Hexagonal HfPtGe from first principles

HfPtGe was modelled from HfPtGe (F-43m) by relaxing it anew from a structure of space group P-62m.

Structure relaxed by r2SCAN in our DFT code. Also run on that structure: the hybrid HSE06 (our DFT code). Relaxed separately: PBEsol (our DFT code) and the machine-learned potential PET-MAD-S 1.6.

Computing times, on virtual CPUs of a shared AMD EPYC server
Method | k-points | One run
r2SCAN (our DFT code) | 6×6×9 | 92 s on 1 CPU
r2SCAN (VASP) | 6×6×9 | not given
PBEsol (our DFT code) | 6×6×9 | 47 s on 1 CPU
r2SCAN+SOC (our DFT code) | 6×6×9 | 1.9 min on 2 CPUs
HSE06 (our DFT code) | 6×6×9 | 64 s on 12 CPUs
PET-MAD-S 1.6 | n/a | under 1 s on 1 CPU
One run is the wall time to compute the 9-atom cell from scratch, at fixed geometry with those k-points, plus any analysis of its bands, orbitals and charges, which differs between methods.

HSE06 tends to make a metal's bands too wide and its moments too large, so a GGA is often nearer to measurement. The density of states is a broadened average over interpolated bands, and can be 20% or more from the value at the Fermi level itself.

The crystal is hexagonal (P-62m). Its primitive cell in extended XYZ format, in Å:
9
Lattice="6.7254 0 0 -3.3627 5.8243 0 0 0 3.8863" pbc="T T T"
Ge 0 0 0
Ge 0 3.883 1.943
Ge 3.363 1.941 1.943
Hf 2.776 0 0
Hf 1.975 3.421 0
Hf -1.388 2.404 0
Pt 4.949 0 1.943
Pt 0.888 1.538 1.943
Pt -2.475 4.286 1.943

Property | r2SCAN | HSE06 | PBEsol | PET-MAD-S 1.6
Formation energy (eV/atom) | −0.914 | n/a | −0.914 | −0.909
Volume per atom (Å³) | 16.91 | n/a | 16.62 | 16.96
Density of states at E_F (states/eV per atom) | 0.32 | 0.25 | 0.36 | n/a
Highest phonon at Γ (cm⁻¹) | n/a | n/a | 250 | 250

It has no band gap in r2SCAN, and the states at the Fermi level are mainly Hf d and Pt d. It has none in HSE06 either.

A sample of this composition has been made, with a cell that fits Pnma (Ackerbauer, 2009).

At 0 K, PBEsol finds it unstable against strain. In r2SCAN another structure, of space group F-43m, lies 156 meV/atom lower.